Tetragonal NbVRu from first principles

NbVRu was built from Ta2Ru (I4/mmm) by replacing 50% of the Ta by Nb in an ordered pattern, then replacing Ta by V.

r2SCAN: meta-GGA DFT (our DFT code), gave the structure
HSE06: hybrid DFT (our DFT code), relaxed for itself
PBEsol: plane-wave DFT (our DFT code), relaxed for itself
RPA@r2SCAN: random-phase approximation (VASP), at the r2SCAN geometry

Computing times, on virtual CPUs of a shared Intel Xeon server
Method | k-points | One run
r2SCAN (our DFT code) | 12×12×12 | 71 s on 1 CPU
PBEsol (our DFT code) | 12×12×12 | 83 s on 1 CPU
mBEEF (VASP) | 12×12×12 | not given
r2SCAN+SOC (our DFT code) | 12×12×12 | 3.1 min on 1 CPU
HSE06 (our DFT code) | 10×10×10 | 64 s on 4 CPUs
RPA@r2SCAN (VASP) | n/a | not given
PBEsol+DMFT (w2dynamics) | 20×20×20 | not given
One run is the wall time to compute the 3-atom cell from scratch, at fixed geometry with those k-points, plus any analysis of its bands, orbitals and charges, which differs between methods. The RPA's time for a cell covers about twenty starts of its program, on the primitive cell and several k-meshes, which count as one run. DMFT's k-points and times are for primitive cells, which can have fewer atoms, and one run covers its bands and all the iterations of its loop.

The RPA's numerical error is about 5 meV per atom in a crystal with a clear gap and 15 in one without, or at times three times that, so it doesn't resolve smaller differences. The Fermi velocity is from interpolated bands, which at times puts it 10 to 20% too low. HSE06 tends to make a metal's bands too wide and its moments too large, so a GGA is often nearer to measurement. The density of states is a broadened average over interpolated bands, and can be 20% or more from the value at the Fermi level itself.

The crystal is tetragonal, I4mm (No. 107), with a = 3.084 Å, c = 9.404 Å. Its sites are Ru 2a (0, 0, 0.005); Nb 2a (0, 0, 0.332); V 2a (0, 0, 0.663).

Property | Method and value
Formation energy (eV/atom) | r2SCAN gives −0.260, HSE06 gives −0.349, PBEsol gives −0.202, RPA@r2SCAN gives −0.237
Volume per atom (Å³) | r2SCAN gives 14.91, HSE06 gives 14.71, PBEsol gives 14.61
Bulk modulus (GPa) | HSE06 gives 250, PBEsol gives 241
Density of states at E_F (states/eV per atom) | r2SCAN gives 0.79, HSE06 gives 0.57, PBEsol gives 0.85
Shear modulus (GPa) | PBEsol gives 86
Debye temperature from elasticity (K) | PBEsol gives 417
Highest phonon at Γ (cm⁻¹) | r2SCAN gives 314, HSE06 gives 339, PBEsol gives 304
Mean Fermi velocity (10⁵ m/s) | r2SCAN gives 4.2, HSE06 gives 4.9, PBEsol gives 4.1

It has no band gap in r2SCAN, and the states at the Fermi level are mainly V d and Nb d. It has none in HSE06 either. Dynamical mean-field theory (PBEsol+DMFT in w2dynamics; U = 3 eV and J = 0.48 eV on Nb d; U = 4.7 eV and J = 0.62 eV on Ru d; U = 4.9 eV and J = 0.64 eV on V d) describes the paramagnet at 600 K. Such results depend on U and J. The paramagnet is a Fermi liquid. It has a mass enhancement of 1.2 and no large unscreened d moment.

At 0 K, r2SCAN finds no imaginary vibration at the zone centre.